Relaxed structures: SrMgGaGe2

One point defect at a time was put into SrMgGaGe2: Mg vacancy; Mg-on-Ga antisite; Ge vacancy. The perfect cell has 25 atoms. Its lattice was held, and the atoms relaxed.

SrMgGaGe2 (I-4m2), relaxed in r2SCAN:
{"group": "I-4m2", "cell": {"a": 4.326, "c": 11.963}, "sites": [["Ga", "2d", 0, 0.5, 0.75], ["Ge", "4e", 0, 0, 0.3861], ["Mg", "2c", 0, 0.5, 0.25], ["Sr", "2a", 0, 0, 0]]}

SrMgGaGe2 (I-4m2), relaxed in r2SCAN+rVV10:
{"group": "I-4m2", "cell": {"a": 4.307, "c": 11.915}, "sites": [["Ga", "2d", 0, 0.5, 0.75], ["Ge", "4e", 0, 0, 0.3864], ["Mg", "2c", 0, 0.5, 0.25], ["Sr", "2a", 0, 0, 0]]}

A neutral Mg vacancy in SrMgGaGe2 (I-4m2), 25-atom cell, relaxed in r2SCAN:
{"group": "I-4", "cell": {"a": 9.673, "c": 11.963}, "sites": [["Ga", "2a", 0, 0, 0], ["Ga", "8g", 0.099, 0.3013, 0.5029], ["Ge", "4f", 0, 0.5, 0.1312], ["Ge", "8g", 0.0885, 0.8281, 0.6221], ["Ge", "8g", 0.0965, 0.7986, 0.858], ["Mg", "8g", 0.1049, 0.2984, 0.9985], ["Sr", "2d", 0, 0.5, 0.75], ["Sr", "8g", 0.0995, 0.7972, 0.2531]]}

A neutral Mg vacancy in SrMgGaGe2 (I-4m2), 25-atom cell, relaxed in PBEsol:
{"group": "I-4", "cell": {"a": 9.634, "c": 11.828}, "sites": [["Ga", "2a", 0, 0, 0], ["Ga", "8g", 0.1002, 0.3044, 0.5046], ["Ge", "4f", 0, 0.5, 0.1334], ["Ge", "8g", 0.0824, 0.8412, 0.6169], ["Ge", "8g", 0.0942, 0.8, 0.8529], ["Mg", "8g", 0.107, 0.2977, 0.9985], ["Sr", "2d", 0, 0.5, 0.75], ["Sr", "8g", 0.1017, 0.7936, 0.2508]]}

A neutral Mg vacancy in SrMgGaGe2 (I-4m2), 25-atom cell, relaxed in r2SCAN+rVV10:
{"group": "I-4", "cell": {"a": 9.63, "c": 11.915}, "sites": [["Ga", "2a", 0, 0, 0], ["Ga", "8g", 0.0993, 0.3024, 0.5032], ["Ge", "4f", 0, 0.5, 0.132], ["Ge", "8g", 0.0858, 0.8335, 0.6196], ["Ge", "8g", 0.0954, 0.7986, 0.857], ["Mg", "8g", 0.1059, 0.2985, 0.999], ["Sr", "2d", 0, 0.5, 0.75], ["Sr", "8g", 0.1001, 0.7959, 0.2521]]}

A neutral Mg-on-Ga antisite in SrMgGaGe2 (I-4m2), 25-atom cell, relaxed in r2SCAN:
{"group": "I-4", "cell": {"a": 9.673, "c": 11.963}, "sites": [["Ga", "8g", 0.099, 0.8011, 0.752], ["Ge", "4e", 0, 0, 0.3852], ["Ge", "8g", 0.1021, 0.3027, 0.8873], ["Ge", "8g", 0.1023, 0.2953, 0.1137], ["Mg", "2c", 0, 0.5, 0.25], ["Mg", "2d", 0, 0.5, 0.75], ["Mg", "8g", 0.1018, 0.8027, 0.2491], ["Sr", "2a", 0, 0, 0], ["Sr", "8g", 0.0998, 0.3, 0.5012]]}

A neutral Mg-on-Ga antisite in SrMgGaGe2 (I-4m2), 25-atom cell, relaxed in PBEsol:
{"group": "I-4", "cell": {"a": 9.634, "c": 11.828}, "sites": [["Ga", "8g", 0.0992, 0.8006, 0.7511], ["Ge", "4e", 0, 0, 0.3884], ["Ge", "8g", 0.1016, 0.302, 0.8892], ["Ge", "8g", 0.1023, 0.2952, 0.1116], ["Mg", "2c", 0, 0.5, 0.25], ["Mg", "2d", 0, 0.5, 0.75], ["Mg", "8g", 0.1016, 0.8028, 0.2495], ["Sr", "2a", 0, 0, 0], ["Sr", "8g", 0.0997, 0.3003, 0.5012]]}

A neutral Mg-on-Ga antisite in SrMgGaGe2 (I-4m2), 25-atom cell, relaxed in r2SCAN+rVV10:
{"group": "I-4", "cell": {"a": 9.63, "c": 11.915}, "sites": [["Ga", "8g", 0.099, 0.801, 0.7519], ["Ge", "4e", 0, 0, 0.3855], ["Ge", "8g", 0.1021, 0.3025, 0.8877], ["Ge", "8g", 0.1022, 0.2954, 0.1133], ["Mg", "2c", 0, 0.5, 0.25], ["Mg", "2d", 0, 0.5, 0.75], ["Mg", "8g", 0.1018, 0.8027, 0.2491], ["Sr", "2a", 0, 0, 0], ["Sr", "8g", 0.0998, 0.3001, 0.5012]]}

A neutral Ge vacancy in SrMgGaGe2 (I-4m2), 25-atom cell, relaxed in r2SCAN:
24
Lattice="-6.4889 -2.163 5.9817 6.4889 2.163 5.9817 -2.163 6.4889 5.9817" pbc="T T T"
Ga 0.005 2.181 2.941
Mg -2.193 -0.008 2.994
Ge -0.024 0.024 4.614
Sr -2.163 2.163 5.92
Sr 2.157 2.129 6.025
Sr -2.175 6.46 6.005
Ge -4.295 0.025 7.331
Ge -0.031 4.301 7.331
Ge 4.326 4.326 7.348
Ge -0.034 0.051 7.374
Ge -4.292 4.275 7.374
Ga 2.158 4.308 8.923
Ga -2.16 -0.03 9.005
Mg -4.028 2.144 9.026
Mg -0.298 2.182 9.026
Ga -2.166 4.356 9.005
Mg 0 6.489 8.971
Ge 2 2.145 10.523
Ge -6.326 2.181 10.523
Ge 2.187 6.464 10.596
Sr -4.313 4.355 11.987
Sr 0.006 4.36 12.007
Ga 0 6.489 14.908
Mg -2.133 4.334 14.957

A neutral Ge vacancy in SrMgGaGe2 (I-4m2), 25-atom cell, relaxed in PBEsol:
24
Lattice="-6.463 -2.1543 5.914 6.463 2.1543 5.914 -2.1543 6.463 5.914" pbc="T T T"
Ga 0.007 2.174 2.889
Mg -2.177 0.004 2.953
Ge -0.02 0.036 4.592
Sr -2.154 2.154 5.861
Sr -2.163 6.431 5.931
Sr 2.155 2.115 5.959
Ge -4.275 0.033 7.218
Ge -0.033 4.276 7.218
Ge 4.309 4.309 7.197
Ge -0.031 0.058 7.276
Ge -4.278 4.251 7.276
Ga 2.147 4.289 8.803
Ga -2.152 -0.042 8.908
Ga -2.157 4.35 8.908
Mg 0 6.463 8.864
Mg -3.993 2.131 8.964
Mg -0.316 2.178 8.964
Ge 2.001 2.144 10.432
Ge -6.31 2.165 10.432
Ge 2.174 6.427 10.506
Sr -4.3 4.341 11.845
Sr 0 4.348 11.873
Ga 0 6.463 14.748
Mg -2.132 4.304 14.781

A neutral Ge vacancy in SrMgGaGe2 (I-4m2), 25-atom cell, relaxed in r2SCAN+rVV10:
24
Lattice="-6.46 -2.1533 5.9574 6.46 2.1533 5.9574 -2.1533 6.46 5.9574" pbc="T T T"
Ga 0.006 2.175 2.922
Mg -2.181 -0.004 2.979
Ge -0.024 0.029 4.602
Sr -2.153 2.153 5.898
Sr 2.149 2.12 6
Sr -2.164 6.43 5.978
Ge -4.273 0.027 7.299
Ge -0.035 0.053 7.343
Ge -4.272 4.254 7.343
Ge -0.034 4.28 7.299
Ge 4.307 4.307 7.299
Ga 2.147 4.285 8.88
Mg 0 6.46 8.935
Ga -2.15 -0.034 8.975
Mg -4 2.134 9.002
Mg -0.306 2.173 9.002
Ga -2.157 4.341 8.975
Ge 1.993 2.137 10.481
Ge -6.3 2.17 10.481
Ge 2.177 6.431 10.559
Sr -4.296 4.336 11.935
Sr 0.004 4.34 11.957
Ga 0 6.46 14.845
Mg -2.125 4.311 14.894
